Crystal record: Ga4PBi2Sb (R3m)

Ga4PBi2Sb was built from B4PAs2Sb (R3m; itself made from BAs by substitution) by replacing B by Ga, then replacing As by Bi.

Method
The geometry is from r2SCAN (our DFT code, 500 eV cutoff) under symmetry constraints. Values from PBEsol (our DFT code) and the machine-learned potential PET-OMAD-S follow a separate relaxation.

Computing times, on virtual CPUs of a shared AMD EPYC server
Method | k-points | One run
r2SCAN (our DFT code) | 10×10×10 | 4.4 min on 1 CPU
PBEsol (our DFT code) | 10×10×10 | 2.9 min on 1 CPU
r2SCAN+SOC (our DFT code) | 10×10×10 | 2 min on 4 CPUs
HSE06 (our DFT code) | 10×10×10 | 1.7 min on 16 CPUs
PET-OMAD-S | n/a | under 1 s on 1 CPU
One run is the wall time to compute the 8-atom cell from scratch, at fixed geometry with those k-points, plus any analysis of its bands, orbitals and charges, which differs between methods.

The formation energy's elemental references include orthorhombic P. The density of states is a broadened average over interpolated bands, and can be 20% or more from the value at the Fermi level itself.

Structure
The crystal is trigonal (R3m). Its primitive cell in JSON:
{"lattice_angstrom": [[0.6461, -3.6651, -2.1487], [0.0, 0.0, -4.2974], [13.6468, 3.6654, 2.1487]], "species": ["Ga", "Ga", "Ga", "Ga", "P", "Bi", "Bi", "Sb"], "fractional": [[0.9362, 0.9362, 0.8085], [0.1803, 0.1803, 0.541], [0.4426, 0.4426, 0.3278], [0.6917, 0.6917, 0.0751], [0.4987, 0.4987, 0.496], [0.0008, 0.0008, 0.0023], [0.2456, 0.2456, 0.7367], [0.7542, 0.7542, 0.2627]]}

Properties
Property | r2SCAN | PBEsol | PET-OMAD-S
Formation energy (eV/atom) | −0.112 | −0.025 | −0.029
Volume per atom (Å³) | 28.14 | 27.86 | 27.73
Bulk modulus (GPa) | n/a | n/a | 48
Density of states at E_F (states/eV per atom) | 0.07 | 0.10 | n/a
Highest phonon at Γ (cm⁻¹) | 333 | 327 | 323

It has no band gap in r2SCAN. It has none in HSE06 either. r2SCAN-L in the program VASP has no result, as it failed a test of convergence.

Stability
At 0 K, r2SCAN finds no imaginary vibration at the zone centre.